Relaxed structures: NaInSnF6

In NaInSnF6, every Sn atom was replaced by Si, Ge or Hf. Each began in the structure of NaInSnF6, and the atoms and the lattice relaxed within its symmetry.

NaInSnF6 (P312), relaxed in LDA (SIESTA) (doubtful: it relaxed to a cell whose proportions differ from the given one's by over 8%):
{"group": "P312", "cell": {"a": 5.769, "c": 4.904}, "sites": [["F", "6l", 0.3659, 0.0603, 0.7732], ["In", "1d", "1/3", "2/3", 0.5], ["Na", "1a", 0, 0, 0], ["Sn", "1e", "2/3", "1/3", 0]]}

NaInSiF6 (P312), relaxed in PBEsol (our DFT code) (doubtful: two programs disagree under PBEsol):
{"group": "P312", "cell": {"a": 5.528, "c": 5.505}, "sites": [["F", "6l", 0.4104, 0.0836, 0.8219], ["In", "1d", "1/3", "2/3", 0.5], ["Na", "1a", 0, 0, 0], ["Si", "1e", "2/3", "1/3", 0]]}

NaInSiF6 (P312), relaxed in LDA (SIESTA):
{"group": "P312", "cell": {"a": 5.405, "c": 5.197}, "sites": [["F", "6l", 0.4037, 0.0799, 0.8118], ["In", "1d", "1/3", "2/3", 0.5], ["Na", "1a", 0, 0, 0], ["Si", "1e", "2/3", "1/3", 0]]}

NaInGeF6 (P312), relaxed in PBEsol (our DFT code) (doubtful: two programs disagree under PBEsol):
{"group": "P312", "cell": {"a": 5.638, "c": 5.528}, "sites": [["F", "6l", 0.3965, 0.0731, 0.812], ["Ge", "1e", "2/3", "1/3", 0], ["In", "1d", "1/3", "2/3", 0.5], ["Na", "1a", 0, 0, 0]]}

NaInGeF6 (P312), relaxed in LDA (SIESTA) (doubtful: it relaxed to a cell whose proportions differ from the given one's by over 8%):
{"group": "P312", "cell": {"a": 5.545, "c": 5.106}, "sites": [["F", "6l", 0.3881, 0.0722, 0.7956], ["Ge", "1e", "2/3", "1/3", 0], ["In", "1d", "1/3", "2/3", 0.5], ["Na", "1a", 0, 0, 0]]}

NaInHfF6 (P312), relaxed in PBEsol (our DFT code) (doubtful: two programs disagree under PBEsol):
{"group": "P312", "cell": {"a": 5.872, "c": 5.545}, "sites": [["F", "6l", 0.3725, 0.062, 0.798], ["Hf", "1e", "2/3", "1/3", 0], ["In", "1d", "1/3", "2/3", 0.5], ["Na", "1a", 0, 0, 0]]}

NaInHfF6 (P312), relaxed in LDA (SIESTA) (doubtful: it relaxed to a cell whose proportions differ from the given one's by over 8%):
{"group": "P312", "cell": {"a": 5.784, "c": 4.981}, "sites": [["F", "6l", 0.367, 0.0669, 0.7774], ["Hf", "1e", "2/3", "1/3", 0], ["In", "1d", "1/3", "2/3", 0.5], ["Na", "1a", 0, 0, 0]]}

NaInGeF6 (P312), held on the lattice of NaInSnF6, relaxed in r2SCAN (our DFT code) (doubtful: two programs disagree under PBEsol):
{"group": "P312", "cell": {"a": 5.8, "c": 5.574}, "sites": [["F", "6l", 0.4033, 0.0812, 0.8159], ["Ge", "1e", "2/3", "1/3", 0], ["In", "1d", "1/3", "2/3", 0.5], ["Na", "1a", 0, 0, 0]]}

NaInGeF6 (P312), held on the lattice of NaInSnF6, relaxed in PBEsol (our DFT code) (doubtful: two programs disagree under PBEsol):
{"group": "P312", "cell": {"a": 5.834, "c": 5.511}, "sites": [["F", "6l", 0.4033, 0.0803, 0.8127], ["Ge", "1e", "2/3", "1/3", 0], ["In", "1d", "1/3", "2/3", 0.5], ["Na", "1a", 0, 0, 0]]}

NaInGeF6 (P312), held on the lattice of NaInSnF6, relaxed in LDA (SIESTA) (doubtful: it relaxed to a cell whose proportions differ from the given one's by over 8%):
{"group": "P312", "cell": {"a": 5.769, "c": 4.905}, "sites": [["F", "6l", 0.3956, 0.0794, 0.7902], ["Ge", "1e", "2/3", "1/3", 0], ["In", "1d", "1/3", "2/3", 0.5], ["Na", "1a", 0, 0, 0]]}
